Relaxed structures: In2GaAl3N6

In In2GaAl3N6, a fraction x of the Al atoms was replaced by Sc. Every composition used one cell of 12 atoms with 3 of these sites, and the atoms and the lattice relaxed.

In2GaSc2AlN6 (Cm), relaxed in PBE (Quantum ESPRESSO):
{"group": "Cm", "cell": {"a": 5.943, "b": 10.333, "c": 5.372, "beta": 90.13}, "sites": [["Al", "2a", 0.3271, 0, 0.0028], ["Ga", "2a", 0.0076, 0, 0.4971], ["In", "4b", 0.4951, 0.163, 0.5033], ["N", "2a", 0.0245, 0, 0.1288], ["N", "2a", 0.3089, 0, 0.6466], ["N", "4b", 0.3457, 0.3454, 0.6167], ["N", "4b", 0.4879, 0.1549, 0.0945], ["Sc", "4b", 0.3372, 0.3363, 0.0078]]}
